Crystal record: Mn2NbMoO8 (Pm)

This crystal was derived from V2NbMoO8 (Pm; itself made from VO2 by substitution) by replacing V by Mn.

Method
The geometry is from PBE (VASP, 520 eV cutoff) under symmetry constraints. Values from the machine-learned potential PET-OMat-S follow a separate relaxation.

Computing times, on virtual CPUs of a shared server
Method | k-points | One run
PBE (VASP) | 7×11×3 | 3.5 min on 12 CPUs
PET-OMat-S | n/a | under 1 s on 1 CPU
One run is the wall time to compute the 12-atom cell from scratch, at fixed geometry with those k-points, plus any analysis of its bands, orbitals and charges, which differs between methods.

The density of states is a broadened average over interpolated bands, and can be 20% or more from the value at the Fermi level itself. In a related crystal, the spin moment per atom and density of states within 0.4 eV of E_F still moved on a denser k-mesh. PBE often misses the gap of magnetic compounds like this one. The formation energy's elemental references include antiferromagnetic fcc Mn. Bulk Mn2NbMoO8 was computed with parallel spins. At its relaxed geometry under PBE, one antiparallel start ends about 35 meV per magnetic atom higher, and no other order was tried.

Structure
The crystal is monoclinic (Pm). Its primitive cell in POSCAR format:
Mn2NbMoO8
1.0
4.7186 0 0.0163
0 2.9781 0
0.0327 0 9.4416
O Mn Nb Mo
8 2 1 1
Direct
0.304 0 0.1518
0.6953 0 0.3511
0.8058 0.5 0.0956
0.1879 0.5 0.3988
0.2943 0 0.6538
0.6931 0 0.8473
0.7825 0.5 0.598
0.1941 0.5 0.8996
0.0004 0 0.9857
0.502 0.5 0.7621
0.5194 0.5 0.237
0.0211 0 0.5192

Properties
Method | Formation energy (eV/atom) | Spin moment per atom (μB) | Volume per atom (Å³) | Density of states within 0.4 eV of E_F (states/eV per atom)
PBE | −2.014 | 0.63 | 11.06 | 0.32
PET-OMat-S | n/a | n/a | 11.60 | n/a

It has no band gap in PBE, and the states at the Fermi level are mainly Mo d and Mn d.

Stability
At 0 K, PET-OMat-S finds it unstable against strain.